Orthorhombic AuIn3 from first principles

The starting structure is a calculated one from the Alexandria database (agm005494558).

Method
The geometry is from r2SCAN (our DFT code, 500 eV cutoff) under symmetry constraints. Values from PBEsol (our DFT code) and the machine-learned potential PET-OMat-S follow a separate relaxation.

Computing times, on virtual CPUs of a shared AMD EPYC server
Method | k-points | One run
r2SCAN (our DFT code) | 10×6×4 | 1.8 min on 1 CPU
r2SCAN (VASP) | 10×6×4 | not given
PBEsol (our DFT code) | 10×6×4 | 68 s on 1 CPU
TM (VASP) | 10×6×4 | not given
r2SCAN+D3(BJ)-ATM+SOC (our DFT code) | 10×6×4 | 2.2 min on 2 CPUs
HSE06 (our DFT code) | 10×6×4 | 3.4 min on 8 CPUs
PET-OMat-S | n/a | under 1 s on 1 CPU
One run is the wall time to compute the 8-atom cell from scratch, at fixed geometry with those k-points, plus any analysis of its bands, orbitals and charges, which differs between methods.

The density of states is a broadened average over interpolated bands, and can be 20% or more from the value at the Fermi level itself.

Structure
The crystal is orthorhombic (Pmmn). Its primitive cell in extended XYZ format, in Å:
8
Lattice="3.4854 0 0 0 5.9072 0 0 0 9.1782" pbc="T T T"
In 0 2.954 0.749
In 1.743 0 8.429
In 0 4.456 5.924
In 1.743 4.405 3.254
In 0 1.452 5.924
In 1.743 1.502 3.254
Au 0 0 1.475
Au 1.743 2.954 7.703

Properties
Formation energy (eV/atom): r2SCAN gives −0.147, PBEsol gives −0.113, PET-OMat-S gives −0.122
Volume per atom (Å³): r2SCAN gives 23.62, PBEsol gives 23.00, PET-OMat-S gives 25.04
Bulk modulus (GPa): PBEsol gives 57, PET-OMat-S gives 38
Density of states at E_F (states/eV per atom): r2SCAN gives 0.40, PBEsol gives 0.41
Highest phonon at Γ (cm⁻¹): PBEsol gives 179, PET-OMat-S gives 155

It has no band gap in r2SCAN. It has none in HSE06 either. With 13×8×5 k-points in place of 10×6×4, r2SCAN gives a density of states at E_F of 0.35 states/eV per atom.

Stability
At 0 K, PBEsol finds a vibration that is very soft or unstable.